Relaxed structures: Ga3PAs2

Films of Ga3PAs2 were cut with (010) or (110) faces. Each has the bulk's composition, and bare surfaces. Indices refer to the conventional cell of the ordered crystal (Cmc21). On the hexagonal axes of the simpler crystal in which P and As aren't told apart, (010) is of the type {10-10} and (110) is of the type {21-30}. The in-plane lattice was held at the bulk's, and all atoms relaxed.

Ga3PAs2 (Cmc21), relaxed in HSE06:
{"group": "Cmc2_1", "cell": {"a": 3.957, "b": 20.548, "c": 6.51}, "sites": [["As", "4a", 0, 0.0567, 0.1273], ["As", "4a", 0, 0.3866, 0.1272], ["Ga", "4a", 0, 0.0559, 0.5033], ["Ga", "4a", 0, 0.275, 0.9922], ["Ga", "4a", 0, 0.3854, 0.505], ["P", "4a", 0, 0.2763, 0.623]]}

Ga3PAs2 (Cmc21), relaxed in PBEsol:
{"group": "Cmc2_1", "cell": {"a": 3.939, "b": 20.444, "c": 6.483}, "sites": [["As", "4a", 0, 0.0568, 0.1274], ["As", "4a", 0, 0.3865, 0.1274], ["Ga", "4a", 0, 0.0559, 0.5034], ["Ga", "4a", 0, 0.2749, 0.9917], ["Ga", "4a", 0, 0.3852, 0.5052], ["P", "4a", 0, 0.2761, 0.6229]]}

Ga3PAs2 (Cmc21), relaxed in r2SCAN:
{"group": "Cmc2_1", "cell": {"a": 3.945, "b": 20.483, "c": 6.499}, "sites": [["As", "4a", 0, 0.0567, 0.3725], ["As", "4a", 0, 0.3867, 0.3726], ["Ga", "4a", 0, 0.0559, 0.997], ["Ga", "4a", 0, 0.275, 0.5078], ["Ga", "4a", 0, 0.3854, 0.9952], ["P", "4a", 0, 0.2763, 0.8769]]}

The (010) surface of Ga3PAs2 (Cmc21), 10.2 Å film, relaxed in HSE06:
12
Lattice="6.5105 0 0 0 3.9567 0 0 0 20.9351" pbc="T T F"
As 3.999 0 6.225
Ga 6.225 0 6.991
Ga 3.454 1.978 7.579
As 0.925 1.978 7.676
P 4.119 1.978 9.882
Ga 0.016 1.978 10.01
Ga 3.271 0 10.925
P 0.864 0 11.053
As 4.18 0 13.259
Ga 0.199 0 13.356
Ga 2.969 1.978 13.944
As 0.744 1.978 14.711

The (010) surface of Ga3PAs2 (Cmc21), 10.2 Å film, relaxed in PBEsol:
12
Lattice="6.4825 0 0 0 3.9392 0 0 0 20.9351" pbc="T T F"
As 3.969 0 6.239
Ga 6.186 0 7.025
Ga 3.449 1.97 7.604
As 0.93 1.97 7.688
P 4.105 1.97 9.89
Ga 0.017 1.97 10.008
Ga 3.258 0 10.927
P 0.864 0 11.045
As 4.172 0 13.247
Ga 0.208 0 13.331
Ga 2.945 1.97 13.91
As 0.727 1.97 14.697

The (010) surface of Ga3PAs2 (Cmc21), 10.2 Å film, relaxed in r2SCAN:
12
Lattice="6.4986 0 0 0 3.9448 0 0 0 20.9351" pbc="T T F"
As 3.994 0 6.245
Ga 6.215 0 6.999
Ga 3.443 1.972 7.592
As 0.924 1.972 7.676
P 4.113 1.972 9.887
Ga 0.016 1.972 10.007
Ga 3.265 0 10.928
P 0.863 0 11.048
Ga 0.193 0 13.344
As 4.173 0 13.259
Ga 2.965 1.972 13.936
As 0.745 1.972 14.69

The (110) surface of Ga3PAs2 (Cmc21), 11.6 Å film, relaxed in HSE06:
36
Lattice="6.5105 0 0 0 10.4625 0 0 0 23.7268" pbc="T T F"
As 0.793 8.626 6.213
P 4.091 6.254 6.895
Ga 3.035 8.293 6.984
As 0.765 1.98 7.42
Ga 6.289 6.788 7.377
Ga 0.164 10.145 8.071
Ga 2.987 1.73 8.188
As 4.169 10.08 8.188
Ga 3.262 5.683 9.035
P 0.854 5.606 9.098
Ga 0.105 3.341 9.349
As 4.136 3.415 9.481
As 0.869 9.306 10.306
Ga 3.338 9.275 10.408
Ga 0.01 7.045 10.819
P 4.115 7.069 10.795
As 0.877 2.641 11.591
Ga 3.332 2.63 11.681
Ga 0.077 0.366 12.046
As 4.132 0.355 12.136
P 0.86 6.39 12.932
Ga 3.265 6.413 12.907
Ga 0.082 4.184 13.319
As 4.125 4.152 13.421
As 0.881 10.044 14.245
Ga 3.36 10.118 14.378
P 4.109 7.852 14.629
Ga 0.007 7.776 14.691
Ga 6.242 1.267 15.538
As 0.914 3.378 15.539
Ga 3.419 3.314 15.656
As 4.021 1.016 16.307
Ga 3.033 6.671 16.35
Ga 6.291 5.165 16.743
P 0.835 7.205 16.832
As 4.048 4.832 17.514

The (110) surface of Ga3PAs2 (Cmc21), 11.6 Å film, relaxed in PBEsol:
36
Lattice="6.4825 0 0 0 10.41 0 0 0 23.7268" pbc="T T F"
As 0.787 8.587 6.236
P 4.073 6.215 6.914
Ga 3.016 8.248 7.03
As 0.75 1.97 7.425
Ga 6.257 6.766 7.417
Ga 0.172 10.09 8.1
Ga 2.963 1.719 8.213
As 4.159 10.033 8.209
P 0.852 5.573 9.113
Ga 3.244 5.664 9.052
Ga 0.108 3.319 9.358
As 4.122 3.404 9.486
As 0.869 9.255 10.319
Ga 3.327 9.228 10.415
Ga 0.008 7.005 10.823
P 4.1 7.033 10.801
As 0.875 2.626 11.59
Ga 3.321 2.618 11.675
Ga 0.08 0.363 12.052
As 4.116 0.355 12.137
P 0.859 6.359 12.926
Ga 3.25 6.387 12.904
Ga 0.086 4.163 13.312
As 4.11 4.136 13.407
As 0.88 9.987 14.241
Ga 3.349 10.072 14.369
P 4.094 7.818 14.614
Ga 0.003 7.727 14.675
Ga 6.205 1.262 15.513
As 0.918 3.358 15.518
Ga 3.413 3.301 15.627
As 3.992 1.012 16.301
Ga 3.016 6.625 16.31
Ga 6.258 5.143 16.697
P 0.831 7.176 16.812
As 4.028 4.804 17.491

The (110) surface of Ga3PAs2 (Cmc21), 11.6 Å film, relaxed in r2SCAN:
36
Lattice="6.4986 0 0 0 10.4301 0 0 0 23.7268" pbc="T T F"
As 0.795 8.594 6.236
P 4.086 6.234 6.91
Ga 3.032 8.267 6.997
As 0.765 1.973 7.44
Ga 6.279 6.76 7.389
Ga 0.158 10.111 8.085
Ga 2.983 1.726 8.195
As 4.16 10.052 8.192
Ga 3.254 5.664 9.045
P 0.853 5.586 9.106
Ga 0.102 3.331 9.362
As 4.129 3.403 9.485
As 0.868 9.278 10.315
Ga 3.329 9.248 10.409
Ga 0.009 7.023 10.822
P 4.108 7.048 10.798
As 0.875 2.632 11.596
Ga 3.324 2.622 11.678
Ga 0.074 0.365 12.048
As 4.125 0.355 12.131
P 0.859 6.369 12.929
Ga 3.258 6.394 12.905
Ga 0.08 4.169 13.318
As 4.117 4.139 13.412
As 0.88 10.014 14.242
Ga 3.352 10.086 14.365
P 4.103 7.831 14.621
Ga 0.005 7.753 14.682
Ga 6.232 1.261 15.532
As 0.911 3.365 15.535
Ga 3.407 3.307 15.641
As 4.014 1.014 16.286
Ga 3.03 6.658 16.338
Ga 6.281 5.151 16.729
P 0.837 7.183 16.817
As 4.045 4.823 17.491
